Relaxed structures: InAlN2

In InAlN2, one N atom in 16 (site 2 of 6) was replaced by O, Si or Sb. All runs used one cell of 32 atoms, in which the atoms and the lattice relaxed.

InAlN2 (Cm), relaxed in r2SCAN+D3(BJ):
{"group": "Cm", "cell": {"a": 10.708, "b": 6.613, "c": 7.836, "beta": 132.78}, "sites": [["Al", "2a", 0.0888, 0.5, 0.1705], ["Al", "2a", 0.1621, 0.5, 0.8332], ["Al", "4b", 0.4173, 0.2451, 0.3327], ["In", "2a", 0.0791, 0, 0.1691], ["In", "2a", 0.1772, 0, 0.8417], ["In", "4b", 0.3303, 0.2541, 0.6588], ["N", "2a", 0.276, 0.5, 0.1733], ["N", "2a", 0.291, 0, 0.1952], ["N", "2a", 0.3376, 0.5, 0.8349], ["N", "2a", 0.385, 0, 0.8614], ["N", "4b", 0.0281, 0.266, 0.6526], ["N", "4b", 0.0859, 0.2732, 0.3162]]}

O substituting for N (site 2 of 6) in InAlN2 (Cm), 1 in 16, relaxed in r2SCAN:
32
Lattice="0 -6.6364 0 0.0268 3.3182 5.7892 -10.7631 0 -0.0501" pbc="T T T"
N -10.263 -3.318 0.747
O -4.903 0 0.673
In -8.135 -3.318 0.875
N -4.532 -3.318 0.942
N -9.906 0 0.908
Al -8.036 0 0.929
In -2.715 0 0.921
Al -2.645 -3.318 0.958
N -7.529 -5.092 1.968
In -5.376 -4.955 1.976
In 0.001 -4.996 1.978
N -2.174 -4.865 2.012
N -2.174 -1.771 2.012
In -5.376 -1.682 1.976
In 0.001 -1.641 1.978
N -7.529 -1.544 1.968
Al -8.069 -1.616 3.818
Al -8.069 1.616 3.818
Al -2.68 -1.69 3.865
N -9.964 -1.505 3.908
N -9.964 1.505 3.908
Al -2.68 1.69 3.865
N -4.58 -1.817 3.961
N -4.58 1.817 3.961
N -7.445 0 4.621
N -7.388 -3.318 4.747
Al -5.422 -3.318 4.728
N -2.064 -3.318 4.665
In -10.679 -3.318 4.759
In -5.313 0 4.79
N -2.015 0 4.785
Al -0.01 0 4.802

O substituting for N (site 2 of 6) in InAlN2 (Cm), 1 in 16, relaxed in PBEsol:
32
Lattice="0 -6.6313 0 0.0242 3.3156 5.7817 -10.7645 0 -0.0451" pbc="T T T"
O -4.899 0 0.69
N -10.268 -3.316 0.756
In -8.141 -3.316 0.879
N -4.529 -3.316 0.939
N -9.909 0 0.911
Al -8.032 0 0.926
In -2.709 0 0.921
Al -2.637 -3.316 0.951
N -7.527 -5.085 1.968
In -0.001 -4.994 1.976
In -5.382 -4.942 1.974
N -2.172 -4.865 2.008
N -2.172 -1.767 2.008
In -5.382 -1.689 1.974
In -0.001 -1.637 1.976
N -7.527 -1.547 1.968
Al -8.07 -1.621 3.82
Al -8.07 1.621 3.82
Al -2.68 -1.682 3.862
N -9.969 -1.507 3.908
N -9.969 1.507 3.908
Al -2.68 1.682 3.862
N -4.585 -1.81 3.955
N -4.585 1.81 3.955
N -7.449 0 4.622
N -7.391 -3.316 4.746
Al -5.427 -3.316 4.727
N -2.068 -3.316 4.66
In -10.688 -3.316 4.758
In -5.323 0 4.787
N -2.018 0 4.778
Al -0.016 0 4.794

O substituting for N (site 2 of 6) in InAlN2 (Cm), 1 in 16, relaxed in r2SCAN+D3(BJ):
32
Lattice="0 -6.6148 0 0.0278 3.3074 5.7721 -10.7287 0 -0.0519" pbc="T T T"
N -10.232 -3.307 0.743
O -4.891 0 0.669
In -8.109 -3.307 0.87
N -4.515 -3.307 0.939
N -9.873 0 0.903
Al -8.007 0 0.923
In -2.709 0 0.917
Al -2.634 -3.307 0.953
N -7.504 -5.075 1.96
In 0.001 -4.98 1.973
In -5.357 -4.94 1.97
N -2.167 -4.85 2.006
N -2.167 -1.765 2.006
In -5.357 -1.675 1.97
In 0.001 -1.634 1.973
N -7.504 -1.54 1.96
Al -8.042 -1.612 3.805
Al -8.042 1.612 3.805
Al -2.67 -1.683 3.854
N -9.931 -1.5 3.896
N -9.931 1.5 3.896
Al -2.67 1.683 3.854
N -4.564 -1.812 3.95
N -4.564 1.812 3.95
N -7.42 0 4.605
In -10.644 -3.307 4.744
N -7.365 -3.307 4.73
Al -5.406 -3.307 4.711
N -2.057 -3.307 4.651
In -5.295 0 4.776
N -2.008 0 4.77
Al -0.01 0 4.788

O substituting for N (site 2 of 6) in InAlN2 (Cm), 1 in 16, relaxed in HSE06:
32
Lattice="0 -6.6293 0 0.0236 3.3147 5.78 -10.7327 0 -0.0442" pbc="T T T"
O -4.888 0 0.683
N -10.234 -3.315 0.758
In -8.113 -3.315 0.875
N -4.529 -3.315 0.946
N -9.888 0 0.915
Al -8.015 0 0.934
In -2.707 0 0.918
Al -2.64 -3.315 0.958
N -7.506 -5.081 1.965
In 0 -4.99 1.974
In -5.362 -4.948 1.977
N -2.167 -4.867 2.005
N -2.167 -1.763 2.005
In -5.362 -1.681 1.977
In 0 -1.64 1.974
N -7.506 -1.549 1.965
Al -8.047 -1.613 3.816
Al -8.047 1.613 3.816
Al -2.674 -1.689 3.859
N -9.942 -1.508 3.904
N -9.942 1.508 3.904
Al -2.674 1.689 3.859
N -4.573 -1.812 3.955
N -4.573 1.812 3.955
N -7.422 0 4.623
N -7.371 -3.315 4.745
Al -5.407 -3.315 4.727
N -2.056 -3.315 4.664
In -10.646 -3.315 4.758
In -5.294 0 4.784
N -2.014 0 4.779
Al -0.01 0 4.796

Si substituting for N (site 2 of 6) in InAlN2 (Cm), 1 in 16, relaxed in r2SCAN:
32
Lattice="0 -6.652 0 0.0514 3.326 5.923 -10.9034 0 -0.0958" pbc="T T T"
N -10.386 -3.326 0.685
Si -4.822 0 0.702
In -8.262 -3.326 0.78
N -10.032 0 0.876
Al -8.143 0 0.918
N -4.582 -3.326 0.972
Al -2.653 -3.326 1.037
In -2.469 0 1.004
In -10.83 -4.983 1.944
In -10.83 -1.669 1.944
N -7.734 -5.069 1.972
N -7.734 -1.583 1.972
In -5.56 -4.884 2.096
N -2.078 -4.834 2.117
In -5.56 -1.767 2.096
N -2.078 -1.818 2.117
Al -8.223 -1.61 3.839
Al -8.223 1.61 3.839
N -4.629 -1.821 4.011
Al -2.672 -1.722 3.96
N -10.103 -1.488 3.958
N -10.103 1.488 3.958
Al -2.672 1.722 3.96
N -4.629 1.821 4.011
Al -5.647 -3.326 4.578
N -7.585 -3.326 4.691
N -7.503 0 4.652
In -10.754 -3.326 4.826
N -1.982 -3.326 4.764
In -5.327 0 4.917
N -2.041 0 4.922
Al -0.03 0 4.923

Si substituting for N (site 2 of 6) in InAlN2 (Cm), 1 in 16, relaxed in PBEsol:
32
Lattice="0 -6.6416 0 0.0552 3.3208 5.9059 -10.9135 0 -0.1024" pbc="T T T"
N -10.394 -3.321 0.683
Si -4.81 0 0.669
In -8.271 -3.321 0.777
N -10.034 0 0.867
Al -8.135 0 0.889
N -4.584 -3.321 0.965
Al -2.652 -3.321 1.026
In -2.463 0 1.011
In -10.841 -4.978 1.932
In -10.841 -1.664 1.932
N -7.73 -5.06 1.957
N -7.73 -1.582 1.957
In -5.561 -4.882 2.08
N -2.076 -4.827 2.114
In -5.561 -1.759 2.08
N -2.076 -1.814 2.114
Al -8.23 -1.607 3.822
Al -8.23 1.607 3.822
N -10.113 -1.486 3.939
N -10.113 1.486 3.939
N -4.633 -1.816 4.003
Al -2.672 -1.715 3.957
Al -2.672 1.715 3.957
N -4.633 1.816 4.003
Al -5.674 -3.321 4.54
N -7.507 0 4.638
N -7.604 -3.321 4.683
In -10.763 -3.321 4.806
N -1.978 -3.321 4.759
In -5.34 0 4.903
N -2.043 0 4.913
Al -0.034 0 4.91

Si substituting for N (site 2 of 6) in InAlN2 (Cm), 1 in 16, relaxed in r2SCAN+D3(BJ):
32
Lattice="0 -6.6288 0 0.0534 3.3144 5.9036 -10.8678 0 -0.0996" pbc="T T T"
N -10.354 -3.314 0.678
Si -4.806 0 0.697
In -8.235 -3.314 0.771
N -9.996 0 0.868
Al -8.11 0 0.903
N -4.565 -3.314 0.969
Al -2.642 -3.314 1.031
In -2.459 0 1
In -10.793 -4.966 1.935
In -10.793 -1.662 1.935
N -7.709 -5.051 1.961
N -7.709 -1.578 1.961
In -5.543 -4.868 2.089
N -2.071 -4.817 2.11
In -5.543 -1.761 2.089
N -2.071 -1.812 2.11
Al -8.195 -1.604 3.822
Al -8.195 1.604 3.822
Al -2.662 -1.715 3.948
N -10.069 -1.481 3.942
N -10.069 1.481 3.942
Al -2.662 1.715 3.948
N -4.611 -1.815 3.998
N -4.611 1.815 3.998
Al -5.63 -3.314 4.561
N -7.474 0 4.631
N -7.562 -3.314 4.676
N -1.974 -3.314 4.748
In -10.717 -3.314 4.806
In -5.307 0 4.901
N -2.035 0 4.906
Al -0.032 0 4.907

Si substituting for N (site 2 of 6) in InAlN2 (Cm), 1 in 16, relaxed in HSE06:
32
Lattice="0 -6.6294 0 0.0503 3.3147 5.9233 -10.8746 0 -0.094" pbc="T T T"
N -10.355 -3.315 0.691
Si -4.806 0 0.692
In -8.239 -3.315 0.779
N -10.012 0 0.879
Al -8.121 0 0.921
N -4.587 -3.315 0.978
Al -2.651 -3.315 1.04
In -2.459 0 1.001
In -10.801 -4.965 1.946
In -10.801 -1.664 1.946
N -7.709 -5.047 1.971
N -7.709 -1.582 1.971
In -5.547 -4.876 2.106
N -2.07 -4.823 2.115
In -5.547 -1.753 2.106
N -2.07 -1.806 2.115
Al -8.201 -1.604 3.839
Al -8.201 1.604 3.839
N -4.621 -1.809 4.006
Al -2.665 -1.717 3.96
N -10.081 -1.488 3.953
N -10.081 1.488 3.953
Al -2.665 1.717 3.96
N -4.621 1.809 4.006
Al -5.632 -3.315 4.579
N -7.568 -3.315 4.691
N -7.481 0 4.661
In -10.721 -3.315 4.83
N -1.97 -3.315 4.771
In -5.311 0 4.921
N -2.039 0 4.926
Al -0.03 0 4.925

Sb substituting for N (site 2 of 6) in InAlN2 (Cm), 1 in 16, relaxed in r2SCAN:
32
Lattice="0 -6.7464 0 0.0368 3.3732 5.9726 -10.9031 0 -0.0691" pbc="T T T"
N -10.396 -3.373 0.711
In -8.273 -3.373 0.777
Sb -4.831 0 0.828
N -4.565 -3.373 0.949
N -10.072 0 0.916
Al -2.661 -3.373 1.05
Al -8.175 0 0.978
In -2.292 0 1.017
N -7.799 -5.13 2.009
In -10.8 -5.032 1.995
In -10.8 -1.714 1.995
N -7.799 -1.616 2.009
N -2.06 -4.892 2.133
N -2.06 -1.854 2.133
In -5.63 -4.814 2.17
In -5.63 -1.932 2.17
Al -8.238 -1.632 3.898
Al -8.238 1.632 3.898
Al -2.681 -1.751 3.981
N -10.12 -1.505 4.032
N -10.12 1.505 4.032
Al -2.681 1.751 3.981
N -4.636 -1.86 4.053
N -4.636 1.86 4.053
Al -5.644 -3.373 4.597
N -7.596 -3.373 4.729
N -7.513 0 4.697
N -1.99 -3.373 4.801
In -10.745 -3.373 4.874
In -5.31 0 4.939
N -2.057 0 4.946
Al -0.057 0 4.962

Sb substituting for N (site 2 of 6) in InAlN2 (Cm), 1 in 16, relaxed in PBEsol:
32
Lattice="0 -6.7356 0 0.0407 3.3678 5.9531 -10.9093 0 -0.076" pbc="T T T"
N -10.401 -3.368 0.706
In -8.279 -3.368 0.772
Sb -4.821 0 0.817
N -4.566 -3.368 0.938
N -10.068 0 0.903
Al -8.157 0 0.936
Al -2.658 -3.368 1.034
In -2.285 0 1.02
N -7.794 -5.12 1.991
In -10.805 -5.028 1.98
In -10.805 -1.707 1.98
N -7.794 -1.616 1.991
N -2.057 -4.885 2.126
N -2.057 -1.85 2.126
In -5.632 -4.806 2.159
In -5.632 -1.929 2.159
Al -8.241 -1.629 3.879
Al -8.241 1.629 3.879
N -4.639 -1.856 4.046
Al -2.681 -1.743 3.974
N -10.126 -1.504 4.01
N -10.126 1.504 4.01
Al -2.681 1.743 3.974
N -4.639 1.856 4.046
Al -5.662 -3.368 4.574
N -7.61 -3.368 4.732
N -7.513 0 4.678
N -1.987 -3.368 4.791
In -10.753 -3.368 4.85
In -5.321 0 4.92
N -2.058 0 4.934
Al -0.059 0 4.945

Sb substituting for N (site 2 of 6) in InAlN2 (Cm), 1 in 16, relaxed in r2SCAN+D3(BJ):
32
Lattice="0 -6.7246 0 0.0387 3.3623 5.9501 -10.8661 0 -0.0727" pbc="T T T"
N -10.363 -3.362 0.704
In -8.245 -3.362 0.768
Sb -4.812 0 0.827
N -4.548 -3.362 0.944
N -10.035 0 0.906
Al -2.649 -3.362 1.043
Al -8.14 0 0.957
In -2.278 0 1.013
N -7.775 -5.113 1.996
In -10.76 -5.017 1.984
In -10.76 -1.708 1.984
N -7.775 -1.611 1.996
N -2.052 -4.876 2.125
N -2.052 -1.848 2.125
In -5.613 -4.797 2.162
In -5.613 -1.928 2.162
Al -8.209 -1.626 3.88
Al -8.209 1.626 3.88
N -4.618 -1.855 4.039
Al -2.671 -1.745 3.967
N -10.085 -1.498 4.014
N -10.085 1.498 4.014
Al -2.671 1.745 3.967
N -4.618 1.855 4.039
Al -5.625 -3.362 4.581
N -7.573 -3.362 4.718
N -7.483 0 4.673
N -1.982 -3.362 4.782
In -10.707 -3.362 4.85
In -5.289 0 4.918
N -2.051 0 4.927
Al -0.059 0 4.943

Sb substituting for N (site 2 of 6) in InAlN2 (Cm), 1 in 16, relaxed in HSE06:
32
Lattice="0 -6.7466 0 0.0355 3.3733 5.9628 -10.8499 0 -0.067" pbc="T T T"
N -10.343 -3.373 0.722
In -8.229 -3.373 0.781
Sb -4.82 0 0.81
N -10.026 0 0.921
N -4.556 -3.373 0.959
Al -8.126 0 0.986
In -2.295 0 1.018
Al -2.658 -3.373 1.054
N -7.754 -5.122 2.007
In -10.746 -5.034 1.993
In -10.746 -1.713 1.993
N -7.754 -1.625 2.007
N -2.049 -4.9 2.128
N -2.049 -1.846 2.128
In -5.587 -4.829 2.156
In -5.587 -1.918 2.156
Al -8.196 -1.631 3.892
Al -8.196 1.631 3.892
N -4.625 -1.858 4.04
Al -2.67 -1.755 3.976
N -10.077 -1.51 4.025
N -10.077 1.51 4.025
Al -2.67 1.755 3.976
N -4.625 1.858 4.04
Al -5.621 -3.373 4.583
N -7.564 -3.373 4.716
N -7.473 0 4.701
N -1.974 -3.373 4.801
In -10.686 -3.373 4.872
In -5.277 0 4.939
N -2.053 0 4.941
Al -0.057 0 4.958
